Relaxed structures: ThHf2O6

The amount of N in ThHf2O6 was varied, by putting it in place of one O atom in cells of 54, 27 and 9 atoms. In each cell the atoms and the lattice relaxed.

ThHf2O6 (P-31m), relaxed in LDA (VASP):
{"group": "P-31m", "cell": {"a": 5.38, "c": 4.877}, "sites": [["Hf", "2d", "1/3", "2/3", 0.5], ["O", "6k", 0, 0.3538, 0.2741], ["Th", "1a", 0, 0, 0]]}

ThHf2O6 (P-31m), relaxed in r2SCAN+D3(BJ)-ATM (our DFT code):
{"group": "P-31m", "cell": {"a": 5.437, "c": 4.935}, "sites": [["Hf", "2d", "1/3", "2/3", 0.5], ["O", "6k", 0, 0.3534, 0.2745], ["Th", "1a", 0, 0, 0]]}

N substituting for O in ThHf2O6 (P-31m), 2.78% N, spin-polarized, relaxed in r2SCAN (our DFT code):
54
Lattice="4.7199 8.1712 -0.2948 4.7199 -8.1712 0.2948 0 5.1427 -10.0983" pbc="T T T"
Th 7.08 3.802 -10.049
O 5.43 10.264 -8.945
O 7.08 7.325 -8.829
O 3.997 7.51 -8.792
O 2.36 4.651 -8.702
O 5.407 4.8 -8.725
O 8.753 4.8 -8.725
O 7.08 1.914 -8.648
O 4.009 2.093 -8.65
O 5.443 -0.661 -8.497
Hf 3.948 9.329 -7.803
Hf 5.51 6.595 -7.66
Hf 0.788 3.874 -7.576
Hf 3.932 3.874 -7.576
Hf 5.492 1.158 -7.509
Hf 3.929 -1.576 -7.365
O 5.463 8.419 -6.667
O 4.049 5.658 -6.51
O 7.08 5.826 -6.526
O 3.977 0.248 -6.372
O 5.417 2.943 -6.436
O 8.743 2.943 -6.436
O 2.36 3.123 -6.43
N 7.08 0.373 -6.276
O 5.391 -2.513 -6.215
Th 2.36 6.584 -5.153
Th 7.08 3.936 -5.101
Th 2.36 1.223 -5.003
O 4.032 7.639 -3.866
O 5.41 4.917 -3.76
O 7.08 2.036 -3.687
O 0.685 2.205 -3.67
O 4.035 2.205 -3.67
O 2.36 4.717 -3.744
O 2.36 -0.683 -3.566
O 5.408 -0.532 -3.571
O 4.03 -3.254 -3.465
Hf 5.51 6.723 -2.721
Hf 3.938 3.994 -2.598
Hf 5.508 1.27 -2.539
Hf 8.652 1.27 -2.539
Hf 3.93 -1.448 -2.426
Hf 5.502 -4.177 -2.303
O 4.022 5.804 -1.574
O 5.414 3.064 -1.465
O 2.36 3.225 -1.467
O 0.688 0.354 -1.379
O 4.032 0.354 -1.379
O 7.08 0.514 -1.4
O 5.418 -2.367 -1.28
O 2.36 -2.208 -1.282
O 4.026 -5.108 -1.17
Th 2.36 1.347 -0.057
Th 7.08 4.079 -0.148

N substituting for O in ThHf2O6 (P-31m), 2.78% N, spin-polarized, relaxed in PBEsol (our DFT code):
54
Lattice="4.7032 8.1394 -0.2931 4.7032 -8.1394 0.2931 0 5.123 -10.0325" pbc="T T T"
Th 7.055 9.186 -10.177
Th 7.055 3.786 -9.983
O 5.414 10.221 -8.893
O 7.055 7.301 -8.776
O 2.352 4.638 -8.652
O 5.392 4.779 -8.674
O 8.718 4.779 -8.674
O 3.977 7.478 -8.739
O 7.055 1.911 -8.6
O 3.992 2.082 -8.6
O 5.429 -0.662 -8.446
Hf 3.929 9.292 -7.748
Hf 5.491 6.568 -7.607
Hf 5.478 1.152 -7.454
Hf 0.786 3.857 -7.528
Hf 3.918 3.857 -7.528
Hf 3.915 -1.572 -7.314
O 5.445 8.388 -6.615
O 4.031 5.637 -6.46
O 7.055 5.797 -6.475
O 5.4 2.935 -6.386
O 8.71 2.935 -6.386
O 2.352 3.103 -6.383
O 3.961 0.248 -6.322
O 5.375 -2.502 -6.167
N 7.055 0.381 -6.229
Th 7.055 3.916 -5.068
Th 2.352 6.57 -5.128
Th 2.352 1.219 -4.97
O 4.014 7.607 -3.848
O 7.055 2.026 -3.674
O 0.685 2.194 -3.654
O 4.018 2.194 -3.654
O 2.352 4.707 -3.729
O 5.397 4.895 -3.742
O 5.393 -0.533 -3.555
O 2.352 -0.674 -3.549
O 4.009 -3.245 -3.449
Hf 5.491 6.696 -2.704
Hf 3.923 3.98 -2.584
Hf 5.487 1.265 -2.521
Hf 8.623 1.265 -2.521
Hf 3.915 -1.444 -2.411
Hf 5.484 -4.159 -2.291
O 4.005 5.784 -1.559
O 2.352 3.208 -1.453
O 0.689 0.355 -1.364
O 4.014 0.355 -1.364
O 7.055 0.51 -1.383
O 5.399 3.054 -1.45
O 5.402 -2.355 -1.266
O 2.352 -2.203 -1.266
O 4.007 -5.086 -1.157
Th 2.352 1.342 -0.058

N substituting for O in ThHf2O6 (P-31m), 5.56% N, spin-polarized, relaxed in r2SCAN (our DFT code):
27
Lattice="-4.7263 -2.5882 5.0587 4.7263 -2.5882 5.0587 0 5.596 4.7425" pbc="T T T"
O -0.68 -0.355 1.379
Hf -0.787 1.433 2.462
O 0.673 0.488 3.599
Th 2.363 1.423 4.946
Th -2.363 -1.236 4.997
O -2.363 2.349 6.205
O 0.706 2.517 6.202
O 2.363 -0.467 6.345
O -2.363 -3.1 6.437
O 0.68 -2.943 6.437
O -4.006 -0.239 6.37
O -0.72 -0.239 6.37
Hf -0.777 1.589 7.344
Hf 0.79 4.304 7.255
Hf 0.787 -1.155 7.521
O -0.693 3.378 8.41
O 2.363 3.558 8.401
O 0.749 0.682 8.482
O 3.977 0.682 8.482
O 2.363 -1.931 8.646
N -2.363 0.798 8.577
O -0.673 -2.1 8.658
Th 2.363 1.679 9.851
O -0.706 -0.071 11.261
Hf -0.79 1.716 12.314
Hf 0.777 -0.999 12.403
O 0.693 0.79 13.469

N substituting for O in ThHf2O6 (P-31m), 5.56% N, spin-polarized, relaxed in PBEsol (our DFT code):
27
Lattice="-4.7099 -2.5773 5.0229 4.7099 -2.5773 5.0229 0 5.5745 4.71" pbc="T T T"
O -0.68 -0.355 1.362
Hf -0.786 1.427 2.445
O 0.674 0.487 3.582
Th 2.355 1.43 4.905
Th -2.355 -1.235 4.96
O -2.355 2.348 6.154
O 0.706 2.505 6.152
O 2.355 -0.456 6.293
O -3.985 -0.242 6.321
O -0.725 -0.242 6.321
O -2.355 -3.086 6.382
O 0.68 -2.932 6.384
Hf 0.786 4.286 7.205
Hf -0.779 1.581 7.296
Hf 0.786 -1.15 7.468
O 2.355 3.539 8.349
O 0.748 0.683 8.429
O 3.962 0.683 8.429
O -0.693 3.369 8.36
N -2.355 0.804 8.523
O -0.674 -2.09 8.604
O 2.355 -1.928 8.592
Th 2.355 1.673 9.783
O -0.706 -0.072 11.174
Hf -0.786 1.708 12.228
Hf 0.779 -0.997 12.319
O 0.693 0.792 13.383

N substituting for O in ThHf2O6 (P-31m), 16.7% N, spin-polarized, relaxed in r2SCAN (our DFT code):
9
Lattice="0 -0.0888 -4.9601 0 -5.4938 0.2686 -4.7563 -2.7469 0.1343" pbc="T T T"
Th -2.378 -1.52 -4.859
O -2.378 -3.446 -3.464
O -4.034 -5.961 -3.29
O -0.722 -5.961 -3.29
Hf -3.974 -4.149 -2.29
Hf -0.782 -4.149 -2.29
O -0.732 -2.329 -1.288
N -2.378 -4.936 -1.061
O -4.024 -7.823 -1.019

N substituting for O in ThHf2O6 (P-31m), 16.7% N, spin-polarized, relaxed in PBEsol (our DFT code):
9
Lattice="0 -0.0849 -4.9097 0 -5.4668 0.2697 -4.7483 -2.7334 0.1349" pbc="T T T"
Th -2.374 -1.502 -4.816
O -2.374 -3.428 -3.444
O -4.023 -5.938 -3.259
O -0.725 -5.938 -3.259
Hf -3.96 -4.133 -2.259
Hf -0.788 -4.133 -2.259
O -0.73 -2.311 -1.265
O -4.018 -7.778 -0.996
N -2.374 -4.898 -1.037

N substituting for O in ThHf2O6 (P-31m), 16.7% N, spin-polarized, relaxed in LDA (VASP):
9
Lattice="0 -0.0834 -4.8507 0 -5.4204 0.2674 -4.7202 -2.7102 0.1337" pbc="T T T"
Th -2.36 -1.484 -4.759
O -0.71 -0.468 -3.487
O -2.36 -3.419 -3.408
O -4.011 -5.888 -3.219
Hf -3.935 -4.1 -2.228
Hf -0.785 -4.1 -2.228
O -0.719 -2.291 -1.255
O -4.001 -7.711 -0.988
N -2.36 -4.833 -1.011

N substituting for O in ThHf2O6 (P-31m), 16.7% N, spin-polarized, relaxed in r2SCAN+D3(BJ)-ATM (our DFT code):
9
Lattice="0 -0.0887 -4.9421 0 -5.4889 0.2677 -4.7522 -2.7444 0.1339" pbc="T T T"
Th -2.376 -1.519 -4.84
O -2.376 -3.447 -3.456
O -4.033 -5.955 -3.282
O -0.72 -5.955 -3.282
Hf -3.97 -4.145 -2.281
Hf -0.782 -4.145 -2.281
O -0.731 -2.327 -1.281
N -2.376 -4.929 -1.053
O -4.021 -7.815 -1.014
